Relaxed structures: Pt3In

In Pt3In, one In atom in 8 was replaced by Ca, Y or Rh. All runs used one cell of 32 atoms, in which the atoms and the lattice relaxed.

Ca substituting for In in Pt3In (Pm-3m), 1 in 8, relaxed in r2SCAN (VASP):
{"group": "Pm-3m", "cell": {"a": 8.051}, "sites": [["Ca", "1a", 0, 0, 0], ["In", "1b", 0.5, 0.5, 0.5], ["In", "3c", 0, 0.5, 0.5], ["In", "3d", 0, 0, 0.5], ["Pt", "12i", 0, 0.2526, 0.2526], ["Pt", "12j", 0.2505, 0.2505, 0.5]]}

Ca substituting for In in Pt3In (Pm-3m), 1 in 8, relaxed in PBEsol (VASP):
{"group": "Pm-3m", "cell": {"a": 7.996}, "sites": [["Ca", "1a", 0, 0, 0], ["In", "1b", 0.5, 0.5, 0.5], ["In", "3c", 0, 0.5, 0.5], ["In", "3d", 0, 0, 0.5], ["Pt", "12i", 0, 0.2521, 0.2521], ["Pt", "12j", 0.2505, 0.2505, 0.5]]}

Y substituting for In in Pt3In (Pm-3m), 1 in 8, relaxed in r2SCAN (VASP):
{"group": "Pm-3m", "cell": {"a": 8.06}, "sites": [["In", "1b", 0.5, 0.5, 0.5], ["In", "3c", 0, 0.5, 0.5], ["In", "3d", 0, 0, 0.5], ["Pt", "12i", 0, 0.2525, 0.2525], ["Pt", "12j", 0.2507, 0.2507, 0.5], ["Y", "1a", 0, 0, 0]]}

Y substituting for In in Pt3In (Pm-3m), 1 in 8, relaxed in PBEsol (VASP):
{"group": "Pm-3m", "cell": {"a": 8.004}, "sites": [["In", "1b", 0.5, 0.5, 0.5], ["In", "3c", 0, 0.5, 0.5], ["In", "3d", 0, 0, 0.5], ["Pt", "12i", 0, 0.2521, 0.2521], ["Pt", "12j", 0.2507, 0.2507, 0.5], ["Y", "1a", 0, 0, 0]]}

Rh substituting for In in Pt3In (Pm-3m), 1 in 8, relaxed in r2SCAN (VASP):
{"group": "Pm-3m", "cell": {"a": 8.014}, "sites": [["In", "1b", 0.5, 0.5, 0.5], ["In", "3c", 0, 0.5, 0.5], ["In", "3d", 0, 0, 0.5], ["Pt", "12i", 0, 0.2461, 0.2461], ["Pt", "12j", 0.2495, 0.2495, 0.5], ["Rh", "1a", 0, 0, 0]]}

Rh substituting for In in Pt3In (Pm-3m), 1 in 8, relaxed in PBEsol (VASP):
{"group": "Pm-3m", "cell": {"a": 7.962}, "sites": [["In", "1b", 0.5, 0.5, 0.5], ["In", "3c", 0, 0.5, 0.5], ["In", "3d", 0, 0, 0.5], ["Pt", "12i", 0, 0.2458, 0.2458], ["Pt", "12j", 0.2494, 0.2494, 0.5], ["Rh", "1a", 0, 0, 0]]}
